Relaxed structures: As

One point defect at a time was put into pure As: As vacancy; H interstitial; B interstitial. The perfect cell has 32 atoms. Its lattice was held, and the atoms relaxed.

A neutral As vacancy in As (R-3m), 32-atom cell, relaxed in PBE+D3(BJ):
{"group": "R3m", "cell": {"a": 15.148, "c": 10.098}, "sites": [["As", "3a", 0, 0, 0.2659], ["As", "9b", 0.0018, 0.5009, 0.2694], ["As", "9b", 0.0832, 0.1664, 0.3946], ["As", "9b", 0.0843, 0.1686, 0.9383], ["As", "9b", 0.155, 0.0775, 0.6111], ["As", "9b", 0.1673, 0.0837, 0.0639], ["As", "9b", 0.1691, 0.3383, 0.0686], ["As", "18c", 0.0839, 0.4172, 0.9349], ["As", "18c", 0.0878, 0.4181, 0.3928]]}

A neutral H interstitial in As (R-3m), 32-atom cell, relaxed in PBE+D3(BJ):
{"group": "C2/m", "cell": {"a": 11.037, "b": 15.148, "c": 9.371, "beta": 121.36}, "sites": [["As", "4i", 0.1064, 0, 0.979], ["As", "4i", 0.1394, 0.5, 0.9736], ["As", "4i", 0.1445, 0, 0.5203], ["As", "4i", 0.1448, 0.5, 0.5183], ["As", "8j", 0.022, 0.1258, 0.7701], ["As", "8j", 0.0259, 0.3743, 0.7692], ["As", "8j", 0.1072, 0.2501, 0.9812], ["As", "8j", 0.144, 0.249, 0.5179], ["As", "8j", 0.2323, 0.1245, 0.7306], ["As", "8j", 0.2327, 0.3733, 0.7261], ["H", "2b", 0, 0.5, 0]]}

A neutral B interstitial in As (R-3m), 32-atom cell, relaxed in PBE+D3(BJ):
33
Lattice="-7.574 4.3729 3.3659 0 -8.7457 3.3659 7.574 4.3729 3.3659" pbc="T T T"
As -0.044 -6.496 2.653
As -1.883 -3.364 2.721
As 1.971 3.313 2.721
As 5.603 3.286 2.653
As 1.815 -3.301 2.831
As -3.584 0.045 2.808
As 0.085 -0.049 2.752
As 3.767 0.079 2.831
As -1.831 3.081 2.808
B -2.978 1.719 3.916
As -1.797 -1.228 4.003
As 0.165 2.17 4.003
As -0.1 -4.461 4.095
As 3.813 2.317 4.095
As 1.881 -1.086 4.178
As -4.597 2.654 4.496
As -2.032 1.173 5.793
As -3.79 -2.216 6.034
As 0.024 4.39 6.034
As 0.01 -2.232 6.132
As 3.803 -2.196 6.067
As 1.938 1.107 6.132
As 5.702 -3.292 7.324
As -5.769 -3.2 7.277
As -3.754 0.017 7.256
As -0.01 0.006 7.321
As -1.892 3.243 7.256
As -0.113 6.596 7.277
As -1.94 -3.38 7.396
As 1.941 -3.273 7.402
As 3.805 -0.044 7.402
As 1.957 3.37 7.396
As 1.62 -0.936 9.238
